Relaxed structures: Ga5AlN6

Hydrostatic pressure was applied to Ga5AlN6. The atoms and the lattice relaxed at each pressure.

Ga5AlN6 (Cm), at 2.5 GPa, relaxed in PBE (VASP):
{"group": "Cm", "cell": {"a": 11.75, "b": 3.188, "c": 7.576, "beta": 105.2}, "sites": [["Al", "2a", 0.223, 0.5, 0.9439], ["Ga", "2a", 0.0567, 0, 0.6123], ["Ga", "2a", 0.1121, 0, 0.2196], ["Ga", "2a", 0.2775, 0.5, 0.5565], ["Ga", "2a", 0.3885, 0, 0.2761], ["Ga", "2a", 0.4443, 0, 0.8897], ["N", "2a", 0.0999, 0.5, 0.0658], ["N", "2a", 0.1541, 0.5, 0.6878], ["N", "2a", 0.2634, 0, 0.4038], ["N", "2a", 0.3141, 0, 0.0109], ["N", "2a", 0.43, 0.5, 0.737], ["N", "2a", 0.4864, 0.5, 0.3468]]}

Ga5AlN6 (Cm), at 5 GPa, relaxed in PBE (VASP):
{"group": "Cm", "cell": {"a": 11.699, "b": 3.175, "c": 7.543, "beta": 105.2}, "sites": [["Al", "2a", 0.2231, 0.5, 0.9439], ["Ga", "2a", 0.0566, 0, 0.6123], ["Ga", "2a", 0.1121, 0, 0.2195], ["Ga", "2a", 0.2775, 0.5, 0.5565], ["Ga", "2a", 0.3885, 0, 0.276], ["Ga", "2a", 0.4443, 0, 0.8897], ["N", "2a", 0.1, 0.5, 0.0657], ["N", "2a", 0.154, 0.5, 0.6878], ["N", "2a", 0.2634, 0, 0.4038], ["N", "2a", 0.3141, 0, 0.0109], ["N", "2a", 0.43, 0.5, 0.737], ["N", "2a", 0.4864, 0.5, 0.3468]]}

Ga5AlN6 (Cm), at 7.5 GPa, relaxed in PBE (VASP):
{"group": "Cm", "cell": {"a": 11.65, "b": 3.162, "c": 7.512, "beta": 105.19}, "sites": [["Al", "2a", 0.2231, 0.5, 0.9439], ["Ga", "2a", 0.0566, 0, 0.6123], ["Ga", "2a", 0.1121, 0, 0.2195], ["Ga", "2a", 0.2774, 0.5, 0.5565], ["Ga", "2a", 0.3885, 0, 0.276], ["Ga", "2a", 0.4443, 0, 0.8898], ["N", "2a", 0.1, 0.5, 0.0657], ["N", "2a", 0.154, 0.5, 0.6878], ["N", "2a", 0.2634, 0, 0.4038], ["N", "2a", 0.3141, 0, 0.0109], ["N", "2a", 0.43, 0.5, 0.737], ["N", "2a", 0.4864, 0.5, 0.3468]]}
